Relaxed structures: Sc6RhAs2

Films of Sc6RhAs2 with (10-10) faces were cut to different thicknesses. Each has the bulk's composition, and bare surfaces. Indices refer to the conventional cell of the ordered crystal (P-62m). The in-plane lattice was held at the bulk's, and all atoms relaxed.

Sc6RhAs2 (P-62m), relaxed in PBEsol:
{"group": "P-62m", "cell": {"a": 7.324, "c": 3.775}, "sites": [["As", "2d", "1/3", "2/3", 0.5], ["Rh", "1a", 0, 0, 0], ["Sc", "3f", 0, 0.4048, 0], ["Sc", "3g", 0, 0.7487, 0.5]]}

The (10-10) surface of Sc6RhAs2 (P-62m), 6.3 Å film, relaxed in r2SCAN:
9
Lattice="7.385 0 0 0 3.8376 0 0 0 18.1326" pbc="T T F"
Sc 5.593 0 6.656
As 7.367 1.919 7.127
Sc 2.729 1.919 7.346
Sc 0.614 0 9.066
Rh 3.327 0 9.066
Sc 5.297 1.919 9.066
Sc 2.729 1.919 10.786
As 7.367 1.919 11.005
Sc 5.593 0 11.477

The (10-10) surface of Sc6RhAs2 (P-62m), 6.3 Å film, relaxed in PBEsol:
9
Lattice="7.3234 0 0 0 3.776 0 0 0 18.1326" pbc="T T F"
Sc 5.53 0 6.661
As 7.305 1.888 7.147
Sc 2.707 1.888 7.354
Sc 0.613 0 9.066
Rh 3.315 0 9.066
Sc 5.266 1.888 9.066
Sc 2.707 1.888 10.779
As 7.305 1.888 10.985
Sc 5.53 0 11.472

The (10-10) surface of Sc6RhAs2 (P-62m), 12.7 Å film, relaxed in r2SCAN:
18
Lattice="7.385 0 0 0 3.8376 0 0 0 24.4743" pbc="T T F"
Sc 5.566 0 6.678
Sc 2.666 1.919 7.227
As 7.369 1.919 7.207
Rh 3.652 0 8.625
Sc 0.687 0 9.146
Sc 5.408 1.919 9.13
Sc 2.757 1.919 10.591
As 7.36 1.919 11.208
Sc 5.152 0 11.666
Sc 1.46 0 12.809
As 3.667 1.919 13.266
Sc 6.45 1.919 13.883
Sc 4.379 0 15.328
Sc 1.716 1.919 15.344
Rh 7.344 0 15.85
Sc 6.359 1.919 17.248
As 3.676 1.919 17.267
Sc 1.873 0 17.796

The (10-10) surface of Sc6RhAs2 (P-62m), 12.7 Å film, relaxed in PBEsol:
18
Lattice="7.3234 0 0 0 3.776 0 0 0 24.4743" pbc="T T F"
Sc 5.498 0 6.729
As 7.304 1.888 7.249
Sc 2.638 1.888 7.276
Rh 3.614 0 8.692
Sc 0.671 0 9.166
Sc 5.381 1.888 9.164
Sc 2.735 1.888 10.588
As 7.303 1.888 11.229
Sc 5.133 0 11.688
Sc 1.472 0 12.787
As 3.642 1.888 13.245
Sc 6.397 1.888 13.886
Sc 4.333 0 15.308
Sc 1.719 1.888 15.31
Rh 7.276 0 15.782
As 3.642 1.888 17.225
Sc 6.3 1.888 17.198
Sc 1.837 0 17.745

The (10-10) surface of Sc6RhAs2 (P-62m), 19.0 Å film, relaxed in r2SCAN:
27
Lattice="7.385 0 0 0 3.8376 0 0 0 30.8159" pbc="T T F"
Sc 5.567 0 6.65
Sc 2.664 1.919 7.207
As 7.372 1.919 7.179
Rh 3.672 0 8.588
Sc 0.685 0 9.131
Sc 5.411 1.919 9.105
Sc 2.763 1.919 10.548
As 7.371 1.919 11.182
Sc 5.138 0 11.635
Sc 1.486 0 12.82
As 3.672 1.919 13.261
Sc 6.437 1.919 13.816
Rh 0.035 0 15.408
Sc 4.402 0 15.408
Sc 1.863 1.919 15.408
Sc 6.437 1.919 17
As 3.672 1.919 17.555
Sc 1.486 0 17.996
Sc 5.138 0 19.181
As 7.371 1.919 19.634
Sc 2.763 1.919 20.268
Sc 0.685 0 21.685
Sc 5.411 1.919 21.71
Rh 3.672 0 22.228
Sc 2.664 1.919 23.609
As 7.372 1.919 23.637
Sc 5.567 0 24.166

The (10-10) surface of Sc6RhAs2 (P-62m), 19.0 Å film, relaxed in PBEsol:
27
Lattice="7.3234 0 0 0 3.776 0 0 0 30.8159" pbc="T T F"
Sc 5.5 0 6.724
As 7.309 1.888 7.241
Sc 2.641 1.888 7.279
Rh 3.632 0 8.686
Sc 0.677 0 9.167
Sc 5.389 1.888 9.165
Sc 2.742 1.888 10.581
As 7.319 1.888 11.216
Sc 5.119 0 11.684
Sc 1.483 0 12.83
As 3.637 1.888 13.275
Sc 6.383 1.888 13.823
Rh 0.009 0 15.408
Sc 4.342 0 15.408
Sc 1.837 1.888 15.408
Sc 6.383 1.888 16.993
As 3.637 1.888 17.541
Sc 1.483 0 17.986
Sc 5.119 0 19.132
As 7.319 1.888 19.6
Sc 2.742 1.888 20.235
Sc 0.677 0 21.649
Sc 5.389 1.888 21.65
Rh 3.632 0 22.13
Sc 2.641 1.888 23.537
As 7.309 1.888 23.575
Sc 5.5 0 24.092
